Computed properties of VPt7Si5Ge3 (Pm)

This crystal was derived from TiPt7Si5Ge3 (Pm; itself made from PtSi by substitution) by replacing Ti by V.

The geometry is from PBEsol (GPAW, 550 eV cutoff) under symmetry constraints. Values from the machine-learned potential PET-OMat-S follow a separate relaxation.

Computing times, on virtual CPUs of a shared server
Method | k-points | One run
PBEsol (GPAW) | 5×8×3 | 4.1 min on 8 CPUs
MS2 (VASP) | 5×8×3 | not given
PET-OMat-S | n/a | under 1 s on 1 CPU
One run is the wall time to compute the 16-atom cell from scratch, at fixed geometry with those k-points, plus any analysis of its bands, orbitals and charges, which differs between methods.

The density of states is a broadened average over interpolated bands, and can be 20% or more from the value at the Fermi level itself.

Property | Method and value
Formation energy (eV/atom) | PBEsol gives −0.593, PET-OMat-S gives −0.543
Volume per atom (Å³) | PBEsol gives 15.23, PET-OMat-S gives 15.75
Bulk modulus (GPa) | PET-OMat-S gives 155
Density of states within 0.4 eV of E_F (states/eV per atom) | PBEsol gives 0.39

It has no band gap in PBEsol, and the states at the Fermi level are mainly Pt d and V d.

At 0 K, PET-OMat-S finds no imaginary vibration in a supercell of 64 atoms.

The crystal is monoclinic (Pm). Its primitive cell in extended XYZ format, in Å:
16
Lattice="6.0798 0.0184 0 0 0 3.583 -0.032 -11.1888 0" pbc="T T T"
Si 0.474 -3.891 1.792
Si 3.554 -4.624 0
Si 0.479 -9.364 1.792
Si 5.504 -7.315 0
Si 3.497 -10.106 0
V 4.924 -5.648 1.792
Ge 5.594 -1.773 0
Ge 2.532 -1.05 1.792
Ge 2.597 -6.473 1.792
Pt 4.236 -2.889 1.792
Pt 1.866 -2.88 0
Pt 1.13 -11.093 0
Pt 4.251 -8.401 1.792
Pt 1.788 -8.347 0
Pt 4.869 -11.121 1.792
Pt 1.055 -5.577 0